Relaxed structures: Ir3Si

In Ir3Si, one Ir atom in 24 (13-fold site) was replaced by Mg, Al or Ga. All runs used one cell of 32 atoms, in which the atoms and the lattice relaxed.

Ir3Si (I4/mcm), relaxed in BEEF-vdW (VASP):
{"group": "I4/mcm", "cell": {"a": 5.289, "c": 8.061}, "sites": [["Ir", "4a", 0, 0, 0.25], ["Ir", "8h", 0.184, 0.316, 0], ["Si", "4b", 0, 0.5, 0.25]]}

Mg substituting for Ir (13-fold site) in Ir3Si (I4/mcm), 1 in 24, relaxed in r2SCAN (VASP):
{"group": "Imm2", "cell": {"a": 7.423, "b": 16.011, "c": 7.447}, "sites": [["Ir", "2a", 0, 0, 0.3163], ["Ir", "2a", 0, 0, 0.6839], ["Ir", "2b", 0, 0.5, 0.6731], ["Ir", "4c", 0.1836, 0, 0.0001], ["Ir", "4c", 0.1855, 0.5, 0.9946], ["Ir", "4d", 0, 0.2498, 0.1859], ["Ir", "4d", 0, 0.2517, 0.819], ["Ir", "8e", 0.1841, 0.2483, 0.5014], ["Ir", "8e", 0.2473, 0.3755, 0.2547], ["Ir", "8e", 0.2499, 0.3752, 0.7483], ["Mg", "2b", 0, 0.5, 0.2946], ["Si", "4d", 0, 0.1241, 0.4984], ["Si", "4d", 0, 0.125, 0.0002], ["Si", "4d", 0, 0.3717, 0.506], ["Si", "4d", 0, 0.3763, 0.003]]}

Mg substituting for Ir (13-fold site) in Ir3Si (I4/mcm), 1 in 24, relaxed in PBEsol (VASP):
{"group": "Imm2", "cell": {"a": 7.385, "b": 15.985, "c": 7.41}, "sites": [["Ir", "2a", 0, 0, 0.3245], ["Ir", "2b", 0, 0.5, 0.3149], ["Ir", "2b", 0, 0.5, 0.6849], ["Ir", "4c", 0.1847, 0.5, 0.9995], ["Ir", "4c", 0.187, 0, 0.0055], ["Ir", "4d", 0, 0.2485, 0.1827], ["Ir", "4d", 0, 0.2502, 0.8131], ["Ir", "8e", 0.1852, 0.2516, 0.4986], ["Ir", "8e", 0.2478, 0.1247, 0.7454], ["Ir", "8e", 0.2499, 0.1249, 0.2514], ["Mg", "2a", 0, 0, 0.7055], ["Si", "4d", 0, 0.1238, 0.9979], ["Si", "4d", 0, 0.128, 0.4943], ["Si", "4d", 0, 0.3749, 0], ["Si", "4d", 0, 0.3758, 0.5012]]}

Mg substituting for Ir (13-fold site) in Ir3Si (I4/mcm), 1 in 24, relaxed in BEEF-vdW (VASP):
{"group": "Imm2", "cell": {"a": 7.475, "b": 16.146, "c": 7.5}, "sites": [["Ir", "2a", 0, 0, 0.3267], ["Ir", "2b", 0, 0.5, 0.3161], ["Ir", "2b", 0, 0.5, 0.6838], ["Ir", "4c", 0.1837, 0.5, 0.9999], ["Ir", "4c", 0.1856, 0, 0.0055], ["Ir", "4d", 0, 0.2486, 0.1813], ["Ir", "4d", 0, 0.2502, 0.8142], ["Ir", "8e", 0.1843, 0.2519, 0.4985], ["Ir", "8e", 0.2469, 0.1245, 0.7451], ["Ir", "8e", 0.2499, 0.1249, 0.2518], ["Mg", "2a", 0, 0, 0.7045], ["Si", "4d", 0, 0.1239, 0.998], ["Si", "4d", 0, 0.1285, 0.4936], ["Si", "4d", 0, 0.375, 0.9999], ["Si", "4d", 0, 0.376, 0.5013]]}

Al substituting for Ir (13-fold site) in Ir3Si (I4/mcm), 1 in 24, relaxed in r2SCAN (VASP):
{"group": "Imm2", "cell": {"a": 7.415, "b": 15.972, "c": 7.448}, "sites": [["Al", "2a", 0, 0, 0.7067], ["Ir", "2a", 0, 0, 0.3271], ["Ir", "2b", 0, 0.5, 0.3154], ["Ir", "2b", 0, 0.5, 0.6854], ["Ir", "4c", 0.1834, 0, 0.0034], ["Ir", "4c", 0.1857, 0.5, 0.0001], ["Ir", "4d", 0, 0.2503, 0.1813], ["Ir", "4d", 0, 0.2511, 0.8139], ["Ir", "8e", 0.1841, 0.2525, 0.4974], ["Ir", "8e", 0.241, 0.1229, 0.7445], ["Ir", "8e", 0.2486, 0.1247, 0.251], ["Si", "4d", 0, 0.1253, 0.0008], ["Si", "4d", 0, 0.1284, 0.4951], ["Si", "4d", 0, 0.3758, 0.0001], ["Si", "4d", 0, 0.3766, 0.5021]]}

Al substituting for Ir (13-fold site) in Ir3Si (I4/mcm), 1 in 24, relaxed in PBEsol (VASP):
{"group": "Imm2", "cell": {"a": 7.375, "b": 15.953, "c": 7.41}, "sites": [["Al", "2b", 0, 0.5, 0.2928], ["Ir", "2a", 0, 0, 0.3137], ["Ir", "2a", 0, 0, 0.6858], ["Ir", "2b", 0, 0.5, 0.6756], ["Ir", "4c", 0.1847, 0.5, 0.9964], ["Ir", "4c", 0.1868, 0, 0.0001], ["Ir", "4d", 0, 0.2489, 0.1869], ["Ir", "4d", 0, 0.2496, 0.8171], ["Ir", "8e", 0.1851, 0.2477, 0.5023], ["Ir", "8e", 0.2417, 0.3768, 0.2552], ["Ir", "8e", 0.2488, 0.3753, 0.7491], ["Si", "4d", 0, 0.1235, 0.4989], ["Si", "4d", 0, 0.1242, 0.9996], ["Si", "4d", 0, 0.3718, 0.5056], ["Si", "4d", 0, 0.3746, 0.9984]]}

Al substituting for Ir (13-fold site) in Ir3Si (I4/mcm), 1 in 24, relaxed in BEEF-vdW (VASP):
{"group": "Imm2", "cell": {"a": 7.463, "b": 16.105, "c": 7.5}, "sites": [["Al", "2a", 0, 0, 0.7059], ["Ir", "2a", 0, 0, 0.3269], ["Ir", "2b", 0, 0.5, 0.3154], ["Ir", "2b", 0, 0.5, 0.6854], ["Ir", "4c", 0.1834, 0, 0.0033], ["Ir", "4c", 0.186, 0.5, 0.0002], ["Ir", "4d", 0, 0.2508, 0.1816], ["Ir", "4d", 0, 0.2513, 0.8141], ["Ir", "8e", 0.1842, 0.2527, 0.4974], ["Ir", "8e", 0.2399, 0.1229, 0.7443], ["Ir", "8e", 0.2483, 0.1248, 0.2511], ["Si", "4d", 0, 0.1255, 0.002], ["Si", "4d", 0, 0.1286, 0.4945], ["Si", "4d", 0, 0.376, 0.0003], ["Si", "4d", 0, 0.3767, 0.5016]]}

Ga substituting for Ir (13-fold site) in Ir3Si (I4/mcm), 1 in 24, relaxed in r2SCAN (VASP):
{"group": "Imm2", "cell": {"a": 7.416, "b": 15.968, "c": 7.458}, "sites": [["Ga", "2a", 0, 0, 0.7033], ["Ir", "2a", 0, 0, 0.3245], ["Ir", "2b", 0, 0.5, 0.3155], ["Ir", "2b", 0, 0.5, 0.6852], ["Ir", "4c", 0.1837, 0, 0.0031], ["Ir", "4c", 0.1852, 0.5, 0.9994], ["Ir", "4d", 0, 0.251, 0.8148], ["Ir", "4d", 0, 0.251, 0.1825], ["Ir", "8e", 0.1842, 0.2525, 0.4981], ["Ir", "8e", 0.2415, 0.1231, 0.7448], ["Ir", "8e", 0.2487, 0.1248, 0.2513], ["Si", "4d", 0, 0.1258, 0.0037], ["Si", "4d", 0, 0.1289, 0.492], ["Si", "4d", 0, 0.3758, 0.0004], ["Si", "4d", 0, 0.3766, 0.5016]]}

Ga substituting for Ir (13-fold site) in Ir3Si (I4/mcm), 1 in 24, relaxed in PBEsol (VASP):
{"group": "Imm2", "cell": {"a": 7.374, "b": 15.949, "c": 7.421}, "sites": [["Ga", "2b", 0, 0.5, 0.2956], ["Ir", "2a", 0, 0, 0.3137], ["Ir", "2a", 0, 0, 0.6858], ["Ir", "2b", 0, 0.5, 0.6781], ["Ir", "4c", 0.1851, 0.5, 0.9967], ["Ir", "4c", 0.1866, 0, 0.0006], ["Ir", "4d", 0, 0.249, 0.816], ["Ir", "4d", 0, 0.249, 0.1861], ["Ir", "8e", 0.1852, 0.2476, 0.5017], ["Ir", "8e", 0.2418, 0.3766, 0.2551], ["Ir", "8e", 0.2489, 0.3752, 0.7488], ["Si", "4d", 0, 0.1235, 0.4993], ["Si", "4d", 0, 0.1242, 0.9992], ["Si", "4d", 0, 0.3714, 0.5082], ["Si", "4d", 0, 0.3742, 0.9959]]}

Ga substituting for Ir (13-fold site) in Ir3Si (I4/mcm), 1 in 24, relaxed in BEEF-vdW (VASP):
{"group": "Imm2", "cell": {"a": 7.465, "b": 16.105, "c": 7.511}, "sites": [["Ga", "2b", 0, 0.5, 0.2972], ["Ir", "2a", 0, 0, 0.3148], ["Ir", "2a", 0, 0, 0.6846], ["Ir", "2b", 0, 0.5, 0.6757], ["Ir", "4c", 0.1839, 0.5, 0.9967], ["Ir", "4c", 0.1854, 0, 0.0005], ["Ir", "4d", 0, 0.2488, 0.8172], ["Ir", "4d", 0, 0.2489, 0.185], ["Ir", "8e", 0.1844, 0.2472, 0.5018], ["Ir", "8e", 0.2409, 0.3768, 0.2555], ["Ir", "8e", 0.2486, 0.3751, 0.7485], ["Si", "4d", 0, 0.1233, 0.499], ["Si", "4d", 0, 0.1241, 0.9993], ["Si", "4d", 0, 0.3708, 0.509], ["Si", "4d", 0, 0.3741, 0.9955]]}
